Relaxed structures: Li2Mg

Films of Li2Mg with (100) faces were cut to different thicknesses. Each has the bulk's composition, and bare surfaces. Indices refer to the conventional cell of the ordered crystal (Cmcm). On the cubic axes of the simpler crystal in which Li and Mg aren't told apart, (100) is of the type {110}. The in-plane lattice was held at the bulk's, and all atoms relaxed.

Li2Mg (Cmcm), relaxed in r2SCAN+D3(BJ):
{"group": "Cmcm", "cell": {"a": 4.837, "b": 10.121, "c": 4.88}, "sites": [["Li", "4c", 0, 0.2469, 0.75], ["Li", "4c", 0, 0.4115, 0.25], ["Mg", "4c", 0, 0.0872, 0.25]]}

The (100) surface of Li2Mg (Cmcm), 4.9 Å film, relaxed in r2SCAN+D3(BJ):
12
Lattice="4.8787 0 0 0 10.1221 0 0 0 15.4435" pbc="T T F"
Li 1.22 1.266 5.962
Li 3.659 3.797 5.961
Li 1.22 6.326 5.961
Li 3.659 8.856 5.962
Mg 3.659 1.265 7.722
Mg 1.22 3.796 7.722
Mg 3.659 6.326 7.722
Mg 1.22 8.857 7.722
Li 1.22 1.264 9.482
Li 3.659 3.795 9.482
Li 1.22 6.327 9.482
Li 3.659 8.858 9.482

The (100) surface of Li2Mg (Cmcm), 7.3 Å film, relaxed in r2SCAN+D3(BJ):
18
Lattice="4.8787 0 0 0 10.1221 0 0 0 17.887" pbc="T T F"
Li 3.659 2.57 6.416
Li 1.22 7.552 6.416
Li 1.22 0.899 6.659
Li 3.659 9.223 6.659
Mg 1.22 4.18 6.831
Mg 3.659 5.942 6.831
Mg 3.659 0.886 8.944
Li 1.22 2.348 8.944
Li 3.659 3.975 8.944
Li 1.22 6.147 8.944
Li 3.659 7.774 8.944
Mg 1.22 9.236 8.944
Mg 1.22 4.18 11.056
Mg 3.659 5.942 11.056
Li 1.22 0.899 11.228
Li 3.659 9.223 11.228
Li 3.659 2.57 11.472
Li 1.22 7.552 11.472

The (100) surface of Li2Mg (Cmcm), 9.8 Å film, relaxed in r2SCAN+D3(BJ):
24
Lattice="4.8787 0 0 0 10.1221 0 0 0 20.3306" pbc="T T F"
Li 3.659 2.662 6.473
Li 1.22 7.46 6.473
Li 1.22 0.962 6.664
Mg 1.22 4.218 6.672
Mg 3.659 5.904 6.672
Li 3.659 9.16 6.664
Mg 3.659 0.916 8.901
Mg 1.22 9.206 8.901
Li 1.22 2.525 8.961
Li 3.659 7.597 8.961
Li 3.659 4.147 9.058
Li 1.22 5.975 9.058
Li 1.22 0.914 11.272
Li 3.659 9.208 11.272
Li 3.659 2.536 11.37
Mg 1.22 4.145 11.43
Mg 3.659 5.977 11.43
Li 1.22 7.586 11.37
Mg 3.659 0.843 13.659
Li 3.659 4.099 13.667
Li 1.22 6.023 13.667
Mg 1.22 9.279 13.659
Li 1.22 2.399 13.858
Li 3.659 7.723 13.858

The (100) surface of Li2Mg (Cmcm), 12.2 Å film, relaxed in r2SCAN+D3(BJ):
30
Lattice="4.8787 0 0 0 10.1221 0 0 0 22.7741" pbc="T T F"
Li 3.659 2.629 6.527
Li 1.22 7.493 6.527
Li 1.22 0.953 6.693
Mg 1.22 4.199 6.732
Mg 3.659 5.923 6.732
Li 3.659 9.169 6.693
Mg 3.659 0.884 8.954
Li 1.22 2.463 9.013
Li 3.659 7.659 9.013
Mg 1.22 9.238 8.954
Li 3.659 4.113 9.058
Li 1.22 6.009 9.058
Li 1.22 0.861 11.387
Li 3.659 2.497 11.387
Mg 1.22 4.156 11.387
Mg 3.659 5.966 11.387
Li 1.22 7.626 11.387
Li 3.659 9.261 11.387
Li 3.659 4.113 13.716
Li 1.22 6.009 13.716
Mg 3.659 0.884 13.821
Li 1.22 2.463 13.761
Li 3.659 7.659 13.761
Mg 1.22 9.238 13.821
Mg 1.22 4.199 16.042
Mg 3.659 5.923 16.042
Li 1.22 0.953 16.081
Li 3.659 9.169 16.081
Li 3.659 2.629 16.248
Li 1.22 7.493 16.248
